Relaxed structures: TmMn2Ge2

Films of TmMn2Ge2 with (100) faces were cut to different thicknesses. Each has the bulk's composition, and bare surfaces. The in-plane lattice was held at the bulk's, and all atoms relaxed.

TmMn2Ge2 (I4/mmm), spin-polarized, relaxed in MS-PBEl (VASP):
{"group": "I4/mmm", "cell": {"a": 3.901, "c": 10.884}, "sites": [["Ge", "4e", 0, 0, 0.3832], ["Mn", "4d", 0, 0.5, 0.25], ["Tm", "2a", 0, 0, 0]]}

The (100) surface of TmMn2Ge2 (I4/mmm), 3.9 Å film, spin-polarized, relaxed in PBEsol (our DFT code):
10
Lattice="10.685 0 0 0 3.8812 0 0 0 14.9406" pbc="T T F"
Ge 1.344 1.941 6.175
Ge 9.341 1.941 6.175
Mn 2.661 0 6.611
Mn 8.024 0 6.611
Tm 5.343 1.941 6.999
Tm 0 0 7.942
Mn 2.681 1.941 8.33
Mn 8.004 1.941 8.33
Ge 3.999 0 8.766
Ge 6.686 0 8.766
